Relaxed structures from a DFT study of interstitial Cr in MgO (Fm-3m)

They can include metastable forms and reference structures, such as a clean host or a free molecule. Learned potentials proposed many of the starting structures, and made any amorphous part.

A periodic cell (CrMg39O39, charge +4, atomic moments summing to 1.8 μB), relaxed in r2SCAN:
79
Lattice="-6.306 4.204 6.306 -6.306 -6.306 4.204 6.306 4.204 6.306" pbc="T T T"
Mg -1.667 -0.382 1.681
O -2.09 -2.152 2.103
O 0.104 -0.015 2.094
Cr -3.082 0.939 3.071
O -4.092 1.985 4.073
Mg -4.198 -4.222 4.197
Mg -2.099 -2.191 4.208
O -4.209 -2.136 4.206
O -2.126 0.037 4.186
Mg 0.108 0.002 4.206
O 0.046 2.102 4.194
Mg 2.124 2.096 4.195
Mg -4.545 -0.28 4.52
Mg -1.819 2.398 4.505
O -4.167 4.16 6.244
Mg -6.199 -4.215 6.292
O -4.185 -4.22 6.288
O -6.313 -2.123 6.294
O -2.119 -2.067 6.273
O -0.019 0.029 6.28
O -6.29 2.11 6.284
O 2.122 2.123 6.333
O 0.01 4.194 6.315
Mg -4.186 -2.169 6.356
Mg -6.383 0.008 6.372
O -4.217 0.007 6.357
Mg -2.102 0.012 6.388
Mg -4.187 2.098 6.397
O -2.093 2.105 6.356
Mg 0.07 2.103 6.376
O -8.395 -2.059 8.39
Mg -6.24 -2.056 8.388
O -4.193 -2.107 8.39
Mg -2.098 -2.115 8.368
Mg -8.416 -0.005 8.405
O -6.301 -0.01 8.409
Mg -4.185 -0.014 8.411
O -2.082 -0.013 8.4
Mg 0.008 0.001 8.393
Mg -6.201 2.011 8.432
Mg 2.104 2.013 8.416
O -4.177 2.089 8.42
Mg -2.092 2.095 8.423
O 0.024 2.116 8.436
Mg -4.16 4.201 8.399
O -2.114 4.191 8.414
Mg -0.097 4.193 8.409
O 2.098 4.229 8.444
Mg -4.208 -2.117 10.412
O -2.091 -2.118 10.419
Mg -2.102 -0.022 10.41
O -8.42 -0.011 10.502
Mg -6.37 -0.025 10.454
O -4.209 -0.015 10.483
O -0.016 -0.046 10.518
Mg -0.07 2.014 10.507
O -6.311 2.112 10.506
O -2.114 2.053 10.531
Mg -4.178 2.16 10.457
O -4.183 4.215 10.51
Mg -2.13 4.191 10.496
O -0.077 4.204 10.519
O -2.12 6.304 10.483
Mg -0.104 6.3 10.484
Mg -8.414 -2.047 10.571
Mg -4.524 0.306 12.345
Mg -2.129 6.22 12.509
O -2.13 -0.071 12.641
Mg -8.434 -0.001 12.607
O -6.374 -0.001 12.596
Mg -6.38 2.184 12.594
O -4.203 2.154 12.597
Mg -2.096 2.181 12.594
Mg -4.207 4.221 12.603
O -2.115 4.206 12.609
O -6.262 2.067 14.66
Mg -4.182 2.193 14.678
O -4.212 4.205 14.709
Mg -6.185 2.098 16.685

A periodic cell (CrMg39O39, charge +2, atomic moments summing to 3.5 μB), relaxed in r2SCAN:
79
Lattice="-6.306 4.204 6.306 -6.306 -6.306 4.204 6.306 4.204 6.306" pbc="T T T"
Mg -2.095 -0.093 1.986
O -2.116 -2.134 2.089
O -0.028 -0.019 2.096
Cr -2.578 1.832 3.749
O -2.17 -0.033 4.139
Mg -4.264 -4.197 4.179
O -4.218 -2.126 4.185
Mg -2.113 -2.134 4.179
Mg -4.338 -0.096 4.203
Mg -0.003 -0.014 4.182
O 0.145 2.081 4.168
Mg 2.151 2.071 4.182
O -4.411 2.064 4.253
Mg -1.185 2.933 5.099
Mg -4.164 -2.124 6.247
O -0.091 4.096 6.197
Mg -6.28 -4.233 6.264
O -4.198 -4.222 6.274
O -6.302 -2.117 6.265
O -2.108 -2.101 6.266
Mg -6.338 0.018 6.255
O -4.227 -0.018 6.281
Mg -2.127 -0.005 6.302
O -0.008 -0.027 6.289
O -6.352 2.084 6.304
Mg -4.269 2.086 6.326
O 2.156 2.073 6.32
O -4.26 4.195 6.304
Mg 2.121 4.174 6.262
O 4.191 4.173 6.264
O -2.156 2.09 6.414
Mg 0.254 1.902 6.536
Mg -6.06 -1.928 8.202
O -8.51 -2.165 8.323
O -4.148 -2.098 8.37
Mg -2.103 -2.109 8.382
Mg -0.025 -0.061 8.427
Mg -8.44 -0.017 8.366
O -6.325 -0.005 8.371
Mg -4.171 0.033 8.376
O -2.106 -0.009 8.386
Mg -6.329 2.084 8.393
O -4.236 2.093 8.403
Mg -2.127 2.087 8.435
O 0.011 2.078 8.442
Mg 2.141 2.075 8.442
Mg -4.267 4.182 8.443
O -2.137 4.2 8.439
Mg -0.046 4.173 8.413
O 2.067 4.205 8.374
Mg -6.363 -0.004 10.447
O -4.261 -0.044 10.446
Mg -2.11 -0.032 10.436
O -8.446 -0.008 10.476
O -0.011 -0.027 10.481
O -6.339 2.09 10.489
Mg -4.235 2.081 10.479
O -2.131 2.067 10.483
Mg -0.034 2.062 10.498
O -4.216 4.171 10.513
Mg -2.13 4.172 10.497
O -0.054 4.168 10.49
O -2.12 6.287 10.492
Mg -0.09 6.285 10.498
Mg -8.627 -1.939 10.722
Mg -4.373 -0.023 12.444
O -2.051 -0.041 12.434
O -6.372 -0.043 12.547
Mg -2.112 2.084 12.535
Mg -8.432 0.021 12.625
O -4.231 2.031 12.586
Mg -6.342 2.088 12.58
Mg -4.173 4.124 12.587
O -2.114 4.161 12.591
Mg -2.107 6.271 12.589
Mg -0.027 8.381 12.596
O -6.343 2.078 14.683
Mg -4.291 2.091 14.697
O -4.228 4.175 14.685

A periodic cell (CrMg39O39, atomic moments summing to 3.3 μB), relaxed in r2SCAN:
79
Lattice="-6.306 4.204 6.306 -6.306 -6.306 4.204 6.306 4.204 6.306" pbc="T T T"
Mg -2.016 -0.114 2.014
O -2.099 -2.149 2.097
O 0.038 -0.042 2.1
Cr -3.128 1.74 3.172
Mg -4.212 -4.228 4.174
O -4.221 -2.146 4.222
Mg -2.122 -2.123 4.203
O -2.097 -0.109 4.205
Mg -0.01 -0.007 4.192
Mg 2.147 2.087 4.216
Mg -4.297 -0.112 4.278
O 0.159 2.116 4.258
O -4.48 2.046 4.445
Mg -1.654 2.401 4.643
Mg -6.23 -4.231 6.285
O -4.193 -4.219 6.301
O -6.282 -2.114 6.313
Mg -4.198 -2.127 6.313
O -2.128 -2.106 6.314
Mg -6.334 -0.011 6.301
O -4.211 -0.032 6.329
Mg -2.12 0.004 6.294
O -0.017 0.023 6.301
O -6.367 2.086 6.349
O 2.138 2.073 6.325
O -4.192 4.195 6.316
O 0.005 4.193 6.312
Mg 2.122 4.186 6.315
O 4.205 4.161 6.267
Mg -4.226 2.09 6.361
Mg 0.124 2.086 6.431
O -2.049 2.121 6.456
O -4.177 -2.11 8.408
Mg -2.107 -2.111 8.402
Mg -6.209 -2.037 8.386
Mg -8.429 -0.008 8.376
O -6.306 0.005 8.376
Mg -4.191 -0.004 8.369
O -2.095 -0.014 8.393
Mg 0.015 -0.027 8.403
Mg -6.304 2.079 8.399
O -4.201 2.099 8.397
Mg -2.083 2.092 8.444
O 0.019 2.078 8.443
Mg 2.121 2.069 8.436
O 2.086 4.105 8.399
Mg -4.202 4.197 8.405
O -2.108 4.203 8.432
Mg 0.001 4.184 8.432
O -8.315 -2.007 8.492
Mg -6.42 -0.014 10.397
O -4.259 -0.002 10.367
Mg -2.083 -0.032 10.435
O 0.053 -0.031 10.45
Mg -4.209 2.157 10.433
O -8.445 0.01 10.504
O -6.316 2.073 10.497
O -2.12 2.081 10.493
Mg -0.017 2.05 10.521
O -4.202 4.204 10.489
Mg -2.11 4.171 10.515
O -0.045 4.154 10.516
O -2.117 6.284 10.513
Mg -0.084 6.287 10.524
Mg -8.428 -2.036 10.6
Mg -4.63 0.24 12.198
O -1.836 -0.062 12.347
O -4.299 2.174 12.523
Mg -8.454 0.001 12.617
O -6.46 0 12.558
Mg -2.101 2.02 12.607
Mg -6.394 2.168 12.606
Mg -4.203 4.189 12.595
O -2.115 4.161 12.599
Mg -2.106 6.27 12.609
Mg 0.014 8.388 12.587
Mg -4.209 2.028 14.7
O -6.332 2.093 14.688
O -4.199 4.172 14.689

A periodic cell (CrMg39O39, charge -2), relaxed in r2SCAN:
79
Lattice="-6.306 4.204 6.306 -6.306 -6.306 4.204 6.306 4.204 6.306" pbc="T T T"
Mg -1.903 -0.327 1.955
O -2.09 -2.223 2.097
O 0.074 -0.068 2.086
Mg -4.206 -4.23 4.173
O -4.213 -2.145 4.236
Mg -2.131 -2.121 4.229
Mg -4.243 -0.049 4.249
Mg -0.038 0.01 4.202
Mg 2.117 2.105 4.241
O -2.106 -0.085 4.298
O -4.328 2.016 4.335
O 0.081 2.117 4.276
Mg -1.888 2.254 4.532
Mg -6.181 -4.228 6.319
O -4.188 -4.218 6.316
O -6.237 -2.054 6.332
Mg -4.204 -2.102 6.321
O -2.142 -2.109 6.339
Mg -6.311 -0.018 6.304
O -4.206 -0.013 6.343
Mg -2.127 -0.001 6.337
O -0.033 0.042 6.326
O -6.329 2.075 6.328
Mg -4.224 2.081 6.323
O 2.12 2.094 6.338
O 4.241 4.12 6.251
O -4.189 4.181 6.304
O -0.003 4.204 6.337
O -2.086 2.115 6.425
Mg 0.063 2.114 6.394
Mg -2.112 4.241 6.372
Mg 2.128 4.238 6.409
Mg -6.256 -2.083 8.413
O -4.191 -2.115 8.434
Mg -2.113 -2.13 8.418
Mg -8.434 -0.036 8.397
O -6.322 -0.015 8.386
Mg -4.21 -0.021 8.39
O -2.11 -0.021 8.419
Mg 0.014 -0.022 8.414
Mg -6.26 2.031 8.405
O -4.2 2.096 8.392
Mg -2.097 2.092 8.439
O -0.013 2.073 8.441
Mg -4.191 4.188 8.403
O -2.116 4.202 8.423
O -8.36 -2.053 8.494
Mg 2.086 2.065 8.452
O 1.999 4.064 8.491
Mg -0.015 4.185 8.45
Cr 3.421 5.722 9
Mg -6.409 -0.016 10.429
O -4.313 0.046 10.385
O 0.072 -0.04 10.441
O -8.446 0 10.519
Mg -2.117 -0.022 10.465
O -6.337 2.089 10.498
O -2.131 2.137 10.468
Mg -0.021 2.059 10.543
Mg -4.217 2.167 10.45
O -4.221 4.227 10.494
Mg -2.115 4.186 10.506
O -0.045 4.175 10.534
O -2.117 6.275 10.517
Mg -0.024 6.277 10.519
Mg -4.637 0.316 12.309
O -1.681 0.276 12.3
O -4.339 2.24 12.541
Mg -8.458 -0.003 12.629
O -6.473 0.011 12.594
Mg -2.121 2.116 12.616
Mg -6.417 2.198 12.615
Mg -4.23 4.224 12.611
O -2.119 4.174 12.603
Mg -2.106 6.236 12.577
Mg -4.181 1.998 14.663
O -6.318 2.079 14.691
O -4.201 4.181 14.7
Mg -6.266 2.089 16.77

A periodic cell (CrMg39O39, charge -2, atomic moments summing to 3.1 μB), relaxed in r2SCAN:
79
Lattice="-6.306 4.204 6.306 -6.306 -6.306 4.204 6.306 4.204 6.306" pbc="T T T"
Mg -2.021 -0.121 2.031
O -2.098 -2.159 2.092
O 0.058 -0.06 2.095
Cr -3.171 1.716 3.127
Mg -4.204 -4.243 4.161
O -4.223 -2.161 4.23
Mg -2.126 -2.125 4.2
O -2.087 -0.125 4.225
Mg -0.024 0.007 4.191
Mg 2.139 2.096 4.218
Mg -4.282 -0.123 4.275
O 0.138 2.126 4.257
O -4.496 1.917 4.481
Mg -1.714 2.442 4.584
Mg -6.225 -4.241 6.285
O -4.191 -4.218 6.299
O -6.288 -2.133 6.32
Mg -4.202 -2.131 6.315
O -2.138 -2.101 6.322
O -4.208 -0.058 6.348
Mg -6.336 -0.026 6.302
Mg -2.127 0.022 6.287
O -0.049 0.059 6.305
O 2.13 2.072 6.316
O 4.205 4.144 6.255
O -4.184 4.182 6.307
O -6.372 2.082 6.352
Mg -4.224 2.083 6.361
O -2.054 2.132 6.438
Mg 0.099 2.105 6.417
O 0.047 4.205 6.358
Mg 2.127 4.204 6.36
O -4.173 -2.112 8.418
Mg -2.107 -2.115 8.406
Mg -6.194 -2.031 8.41
Mg -8.416 -0.005 8.381
O -6.276 0.023 8.375
Mg -4.187 -0.004 8.378
O -2.095 -0.016 8.396
Mg 0.025 -0.035 8.398
Mg 2.116 2.048 8.435
Mg -6.307 2.08 8.393
O -4.19 2.104 8.387
Mg -2.073 2.092 8.439
O 0.01 2.068 8.444
O 2.104 4.034 8.42
Mg -4.195 4.203 8.392
O -2.098 4.202 8.438
Mg 0.042 4.2 8.443
O -8.188 -1.93 8.616
Mg -6.41 -0.013 10.408
O -4.258 0.021 10.372
Mg -2.092 -0.039 10.444
O 0.063 -0.038 10.44
Mg -4.224 2.198 10.4
O -8.444 0.027 10.533
Mg -0.025 2.042 10.528
O -6.348 2.079 10.463
O -2.129 2.067 10.5
O -0.057 4.129 10.519
O -4.203 4.241 10.456
Mg -2.111 4.161 10.525
O -2.114 6.282 10.511
Mg -0.074 6.278 10.518
Mg -8.402 -2.031 10.614
Mg -4.619 0.402 12.208
O -1.798 -0.183 12.331
O -4.442 2.31 12.388
Mg -8.446 0.003 12.623
O -6.453 0.021 12.562
Mg -6.429 2.209 12.593
Mg -4.212 4.219 12.588
O -2.117 4.161 12.604
Mg -2.108 6.269 12.607
Mg 0.019 8.383 12.581
Mg -2.148 1.948 12.66
Mg -4.157 1.957 14.644
O -6.325 2.081 14.682
O -4.191 4.168 14.684

A periodic cell (CrMg39O39, charge +6), relaxed in r2SCAN:
79
Lattice="-6.306 4.204 6.306 -6.306 -6.306 4.204 6.306 4.204 6.306" pbc="T T T"
Mg -1.71 -0.359 1.72
O -2.096 -2.148 2.125
O 0.082 -0.005 2.116
Cr -3.144 1.04 3.142
O -2.189 0.109 4.117
O -4.102 2.019 4.066
Mg -4.197 -4.248 4.195
Mg -2.087 -2.261 4.208
O -4.186 -2.174 4.191
Mg 0.168 -0.004 4.208
O 0.079 2.089 4.171
Mg 2.143 2.09 4.188
Mg -4.58 -0.378 4.545
Mg -1.715 2.445 4.562
O -2.115 -2.054 6.248
O -4.177 4.149 6.239
Mg -6.139 -4.218 6.283
O -4.162 -4.232 6.279
O -6.307 -2.123 6.274
O -4.198 0.025 6.335
O -0.029 0.038 6.265
O -6.29 2.115 6.283
O 0.016 4.174 6.308
Mg -4.164 -2.195 6.357
Mg -6.385 0.038 6.369
Mg -2.101 0.012 6.431
Mg -4.206 2.108 6.448
O -2.107 2.091 6.359
Mg 0.099 2.095 6.404
O 2.128 2.139 6.352
O -8.402 -2.071 8.362
O -4.185 -2.106 8.364
Mg -2.097 -2.113 8.361
Mg -6.216 -2.037 8.352
Mg -8.41 -0.008 8.399
O -6.3 -0.008 8.397
Mg -4.189 -0.009 8.398
O -2.079 -0.009 8.397
Mg 0.006 -0.01 8.398
Mg -6.215 2.021 8.445
Mg 2.113 1.958 8.419
O -4.183 2.088 8.433
Mg -2.096 2.095 8.433
O 0.041 2.122 8.445
Mg -4.163 4.197 8.404
O -2.13 4.179 8.416
Mg -0.153 4.181 8.402
O 2.196 4.275 8.522
Mg -4.207 -2.126 10.349
O -2.107 -2.109 10.435
Mg -6.385 -0.054 10.426
Mg -2.1 -0.03 10.363
Mg -4.164 2.175 10.441
O -0.029 -0.057 10.531
O -8.416 -0.043 10.496
O -4.197 -0.042 10.462
O -2.115 2.036 10.547
Mg -0.088 1.982 10.502
O -6.309 2.106 10.522
O -4.161 4.213 10.517
Mg -2.129 4.201 10.498
O -0.067 4.218 10.495
O -2.13 6.314 10.483
Mg -0.154 6.31 10.495
Mg -8.434 -2.051 10.583
Mg -4.58 0.358 12.254
Mg -2.129 6.238 12.52
Mg -8.435 -0.014 12.605
O -6.374 -0.031 12.606
Mg -6.393 2.202 12.6
O -4.183 2.155 12.604
Mg -2.085 2.245 12.586
Mg -4.197 4.229 12.601
O -2.11 4.23 12.608
O -2.18 -0.14 12.678
O -6.265 2.061 14.657
Mg -4.192 2.229 14.683
O -4.215 4.196 14.703
Mg -6.204 2.091 16.696

A periodic cell (CrMg39O39, charge +6, atomic moments summing to 3.6 μB), relaxed in r2SCAN:
79
Lattice="-6.306 4.204 6.306 -6.306 -6.306 4.204 6.306 4.204 6.306" pbc="T T T"
Mg -1.764 -0.318 1.775
O -2.092 -2.155 2.105
O 0.074 -0.013 2.094
Cr -3.156 1.048 3.152
O -4.165 2.057 4.137
Mg -4.21 -4.228 4.201
O -4.216 -2.172 4.216
Mg -2.11 -2.185 4.204
Mg 0.083 0.011 4.198
O -2.144 0.058 4.154
O 0.074 2.112 4.206
Mg 2.121 2.102 4.214
Mg -4.545 -0.333 4.518
Mg -1.763 2.418 4.524
Mg -6.223 -4.22 6.306
O -4.186 -4.224 6.301
O -6.322 -2.125 6.301
O -2.124 -2.064 6.278
O -0.023 0.039 6.283
O -6.296 2.104 6.285
O 2.123 2.127 6.347
O 0.011 4.199 6.323
Mg -4.192 -2.17 6.364
Mg -6.379 0.014 6.365
O -4.218 0.001 6.354
Mg -2.115 0.019 6.382
Mg -4.199 2.1 6.378
O -2.092 2.112 6.364
Mg 0.077 2.108 6.392
O -8.398 -2.051 8.399
O -4.19 -2.104 8.398
Mg -2.094 -2.102 8.389
Mg -6.238 -2.039 8.394
Mg -8.421 -0.001 8.406
O -6.311 -0.002 8.406
Mg -4.194 -0.001 8.405
O -2.083 -0.001 8.405
Mg 0.002 -0.002 8.405
Mg -6.238 2.036 8.417
Mg 2.115 2.02 8.429
O -4.19 2.1 8.412
Mg -2.096 2.1 8.421
O 0.027 2.12 8.444
Mg -4.186 4.2 8.392
O -2.121 4.198 8.419
Mg -0.085 4.204 8.419
O 2.141 4.245 8.47
Mg -4.198 -2.103 10.433
O -2.093 -2.114 10.446
Mg -6.379 -0.015 10.447
Mg -2.115 -0.023 10.428
Mg -4.193 2.167 10.447
O -10.49 -2.13 10.464
O -8.427 -0.013 10.508
O -4.218 -0.004 10.456
O -0.024 -0.041 10.528
Mg -0.079 2.011 10.513
O -6.322 2.121 10.51
O -2.125 2.061 10.532
O -4.186 4.22 10.51
Mg -2.121 4.196 10.505
O -0.075 4.198 10.52
O -2.122 6.31 10.494
Mg -0.086 6.306 10.495
Mg -8.422 -2.046 10.572
Mg -4.543 0.328 12.294
Mg -2.115 6.249 12.544
Mg -8.426 0.007 12.612
O -6.38 0.004 12.597
Mg -6.384 2.19 12.604
O -4.216 2.169 12.594
Mg -2.111 2.182 12.606
Mg -4.209 4.224 12.61
O -2.121 4.215 12.61
O -2.146 -0.062 12.658
O -6.278 2.083 14.673
Mg -4.192 2.182 14.688
O -4.218 4.203 14.711
Mg -6.23 2.093 16.725

A periodic cell (CrMg39O39, charge -1, atomic moments summing to 2.6 μB), relaxed in r2SCAN:
79
Lattice="-6.306 4.204 6.306 -6.306 -6.306 4.204 6.306 4.204 6.306" pbc="T T T"
Mg -2.024 -0.123 2.028
O -2.101 -2.159 2.091
O 0.059 -0.06 2.096
Cr -3.146 1.723 3.149
Mg -4.208 -4.241 4.163
O -4.225 -2.161 4.227
Mg -2.125 -2.127 4.203
O -2.093 -0.137 4.219
Mg -0.031 0.008 4.19
Mg 2.138 2.094 4.217
Mg -4.282 -0.121 4.269
O 0.141 2.129 4.263
O -4.501 1.919 4.47
Mg -1.704 2.478 4.595
O 4.201 4.139 6.25
Mg -6.232 -4.241 6.289
O -4.195 -4.218 6.3
O -6.289 -2.132 6.32
Mg -4.202 -2.13 6.313
O -2.136 -2.105 6.324
O -4.207 -0.056 6.346
Mg -6.334 -0.023 6.298
Mg -2.126 0.023 6.28
O -0.046 0.053 6.303
O 2.131 2.071 6.318
O -4.186 4.184 6.309
O -6.373 2.083 6.35
Mg -4.221 2.083 6.354
O -2.048 2.136 6.441
Mg 0.1 2.102 6.416
O 0.045 4.203 6.356
Mg 2.126 4.199 6.352
O -4.173 -2.112 8.416
Mg -2.107 -2.115 8.403
Mg -6.191 -2.021 8.407
Mg -8.416 0.005 8.381
O -6.273 0.03 8.373
Mg -4.186 -0.001 8.376
O -2.095 -0.016 8.395
Mg 0.024 -0.035 8.396
Mg -6.305 2.082 8.393
O -4.188 2.104 8.387
Mg -2.075 2.092 8.439
O 0.012 2.068 8.443
Mg 2.113 2.053 8.434
O 2.098 4.05 8.411
Mg -4.196 4.201 8.395
O -2.099 4.204 8.438
Mg 0.037 4.196 8.441
O -8.185 -1.909 8.623
Mg -6.409 -0.012 10.408
O -4.26 0.012 10.375
Mg -2.092 -0.042 10.44
O 0.061 -0.037 10.438
Mg -4.225 2.188 10.408
O -8.446 0.033 10.538
Mg -0.025 2.042 10.528
O -6.341 2.075 10.467
O -2.128 2.066 10.497
O -0.061 4.128 10.517
O -4.204 4.235 10.461
Mg -2.113 4.158 10.524
O -2.115 6.278 10.51
Mg -0.078 6.278 10.518
Mg -8.406 -2.021 10.618
Mg -4.61 0.366 12.219
O -1.807 -0.191 12.323
O -4.424 2.289 12.409
Mg -8.448 0.005 12.624
O -6.451 0.013 12.56
Mg -6.422 2.199 12.592
Mg -4.214 4.214 12.586
O -2.118 4.162 12.602
Mg -2.108 6.268 12.606
Mg 0.016 8.383 12.582
Mg -2.148 1.953 12.656
Mg -4.159 1.963 14.646
O -6.327 2.083 14.683
O -4.191 4.171 14.683

A periodic cell (CrMg39O39, charge +1, atomic moments summing to 4.1 μB), relaxed in r2SCAN:
79
Lattice="-6.306 4.204 6.306 -6.306 -6.306 4.204 6.306 4.204 6.306" pbc="T T T"
Mg -1.921 -0.163 1.95
O -2.09 -2.144 2.073
O 0.058 -0.018 2.06
Cr -3.163 1.048 3.594
Mg -4.22 -4.228 4.195
O -4.235 -2.212 4.216
Mg -2.067 -2.17 4.195
O -1.851 -0.224 4.162
Mg 0.09 -0.028 4.191
O 0.121 2.134 4.206
Mg 2.133 2.099 4.206
Mg -1.712 2.472 4.442
Mg -4.605 -0.387 4.457
Mg -2.092 0 6.249
Mg -4.216 2.113 6.244
Mg -6.276 -4.224 6.291
O -4.194 -4.224 6.302
O -6.301 -2.1 6.297
O -2.118 -2.108 6.296
O -4.246 -0.035 6.335
O 0.017 0.024 6.297
O -6.33 2.097 6.296
O -2.06 2.141 6.329
O 2.121 2.101 6.314
Mg 2.111 4.197 6.303
O 4.21 4.188 6.285
Mg -4.183 -2.181 6.358
Mg -6.391 0.019 6.358
Mg 0.079 2.095 6.371
O -4.177 -2.09 8.412
Mg -2.106 -2.077 8.394
O -8.374 -1.999 8.406
Mg -6.199 -2.008 8.394
Mg -8.422 0.018 8.402
O -6.294 0.013 8.402
Mg -4.177 0.02 8.395
O -2.109 0.015 8.382
Mg -0.021 0.001 8.389
Mg -6.259 2.078 8.397
O -4.189 2.102 8.372
Mg -2.11 2.101 8.389
O -0.002 2.1 8.425
Mg 2.109 2.084 8.413
Mg -4.191 4.196 8.38
O -2.11 4.206 8.401
Mg -0.029 4.204 8.403
O 2.063 4.178 8.398
O -10.497 -2.088 10.488
O -6.306 -2.106 10.491
O -8.415 -0.001 10.502
Mg -6.33 -0.002 10.474
O -4.209 -0.007 10.485
Mg -2.119 -0.026 10.493
O -0.023 -0.03 10.501
Mg -0.109 1.99 10.496
O -6.248 2.056 10.496
Mg -4.193 2.119 10.468
O -2.13 2.071 10.498
O -4.184 4.204 10.492
Mg -2.136 4.188 10.495
O -0.125 4.17 10.522
O -2.126 6.309 10.498
Mg -0.092 6.337 10.49
O 1.851 6.538 10.466
Mg -8.418 -2.036 10.559
Mg -4.38 0.164 12.46
Mg -8.417 0.001 12.607
O -6.359 0.004 12.573
O -2.067 0.014 12.604
Mg -6.344 2.143 12.597
O -4.216 2.144 12.577
Mg -2.119 2.112 12.599
Mg -4.202 4.207 12.604
O -2.125 4.199 12.605
Mg -2.113 6.28 12.579
O -6.359 2.15 14.69
Mg -4.236 2.177 14.689
O -4.216 4.216 14.704
Mg -6.277 2.095 16.762

A periodic cell (CrMg39O39, charge +3, atomic moments summing to 2.7 μB), relaxed in r2SCAN:
79
Lattice="-6.306 4.204 6.306 -6.306 -6.306 4.204 6.306 4.204 6.306" pbc="T T T"
O -2.148 -2.013 2.139
O -0.084 0.041 2.134
Cr -2.307 0.197 2.297
Mg 2.014 2.123 4.148
Mg -4.159 -4.113 4.223
O -4.211 -2.054 4.213
O -2.154 0.051 4.19
O -4.218 2.122 4.22
O -0.044 2.115 4.2
Mg -2.124 -2.097 4.26
Mg -4.294 0.026 4.295
Mg 0.001 0.032 4.253
Mg -2.122 2.182 4.287
O -4.236 -4.192 6.298
Mg -6.306 -4.141 6.316
O -6.332 -2.088 6.327
Mg -4.226 -2.081 6.32
O -2.13 -2.074 6.311
Mg -6.321 -0.017 6.328
O -4.217 0.015 6.342
O -0.046 0.021 6.307
O -6.271 2.067 6.278
Mg -4.189 2.113 6.325
O -2.122 2.113 6.33
Mg -0.043 2.131 6.316
O 2.012 2.11 6.316
O -0.017 4.213 6.34
Mg -2.129 0.02 6.353
O 4.158 4.236 6.39
Mg -7.311 3.105 7.31
O -8.416 -2.084 8.421
Mg -6.325 -2.093 8.427
O -4.211 -2.107 8.43
Mg -2.123 -2.091 8.377
Mg -8.429 -0.02 8.435
O -6.318 -0.026 8.446
Mg -4.164 -0.05 8.423
O -2.107 -0.001 8.437
Mg -0.032 0.088 8.363
O -4.176 2.114 8.449
Mg -2.11 2.118 8.421
O -0.019 2.141 8.423
Mg 2.037 2.103 8.434
Mg -4.177 4.229 8.422
O -2.122 4.219 8.416
Mg -0.059 4.215 8.435
O 2.107 4.255 8.454
Mg -6.046 1.844 8.72
Mg 0.26 -1.785 10.254
O -10.481 -2.066 10.519
Mg -8.414 -2.079 10.535
Mg -4.268 -2.083 10.498
O -8.412 0.036 10.516
O -4.225 0.013 10.536
Mg -2.128 0.053 10.497
O -0.014 0.079 10.516
O -2.112 2.107 10.543
Mg -0.017 2.134 10.529
O -4.227 4.224 10.522
Mg -2.115 4.167 10.468
O -0.034 4.22 10.528
O -2.141 6.32 10.483
Mg -0.016 6.312 10.502
Mg -6.336 -0.049 10.593
O -6.316 2.12 10.584
Mg -4.158 2.123 10.589
Mg -2.43 6.057 12.354
Mg -8.432 0.016 12.621
O -6.334 0.006 12.64
Mg -4.292 0.077 12.637
Mg -6.346 2.118 12.632
O -4.217 2.117 12.634
Mg -2.107 2.141 12.634
Mg -4.293 4.167 12.634
O -2.14 4.189 12.631
O -2.154 -0.012 12.652
O -6.321 2.134 14.689
Mg -4.162 2.114 14.682
O -4.225 4.227 14.731

A periodic cell (CrMg39O39, charge +5, atomic moments summing to 0.9 μB), relaxed in r2SCAN:
79
Lattice="-6.306 4.204 6.306 -6.306 -6.306 4.204 6.306 4.204 6.306" pbc="T T T"
Mg -1.683 -0.324 1.696
O -2.093 -2.121 2.113
O 0.108 -0.009 2.102
Cr -3.146 0.924 3.145
O -4.121 1.949 4.091
Mg -4.194 -4.231 4.196
Mg -2.091 -2.216 4.205
O -4.196 -2.142 4.196
Mg 0.148 0.001 4.207
O -2.113 0.093 4.171
O 0.07 2.1 4.179
Mg 2.137 2.093 4.192
Mg -1.769 2.404 4.505
Mg -4.609 -0.341 4.576
O -4.17 4.155 6.235
Mg -6.16 -4.218 6.287
O -4.168 -4.223 6.282
O -6.313 -2.12 6.28
O -2.112 -2.058 6.26
O -0.015 0.033 6.275
O -6.291 2.111 6.285
O -2.098 2.099 6.346
O 2.122 2.136 6.343
O 0.012 4.189 6.307
Mg -4.17 -2.185 6.363
Mg -6.401 0.031 6.388
O -4.203 0.014 6.364
Mg -2.092 0.014 6.416
Mg -4.197 2.102 6.421
Mg 0.082 2.102 6.385
O -8.397 -2.07 8.372
O -4.186 -2.106 8.376
Mg -2.092 -2.112 8.362
Mg -6.228 -2.045 8.371
Mg -8.416 0.002 8.406
O -6.307 -0.003 8.408
Mg -4.189 -0.009 8.407
O -2.077 -0.007 8.398
Mg 0.009 -0.004 8.393
Mg -6.211 2.029 8.44
Mg 2.111 1.994 8.416
O -4.177 2.09 8.424
Mg -2.094 2.097 8.424
O 0.033 2.122 8.438
Mg -4.158 4.2 8.398
O -2.125 4.186 8.409
Mg -0.135 4.19 8.398
O 2.119 4.281 8.442
Mg -4.209 -2.118 10.374
O -2.098 -2.114 10.414
Mg -6.373 -0.033 10.444
Mg -2.101 -0.032 10.382
Mg -4.174 2.162 10.45
O -0.021 -0.053 10.526
O -8.417 -0.02 10.495
O -4.2 -0.025 10.466
O -2.118 2.038 10.543
Mg -0.09 1.991 10.5
O -6.309 2.115 10.513
O -4.168 4.212 10.514
Mg -2.135 4.198 10.496
O -0.094 4.209 10.504
O -2.126 6.311 10.479
Mg -0.132 6.305 10.491
Mg -8.422 -2.052 10.564
Mg -4.524 0.311 12.302
Mg -2.132 6.241 12.518
Mg -8.43 -0.007 12.602
O -6.364 -0.014 12.601
O -4.19 2.147 12.601
Mg -6.376 2.185 12.595
Mg -2.096 2.216 12.593
Mg -4.201 4.227 12.603
O -2.117 4.222 12.614
O -2.17 -0.18 12.68
O -6.257 2.064 14.656
Mg -4.182 2.209 14.677
O -4.211 4.204 14.709
Mg -6.189 2.092 16.683
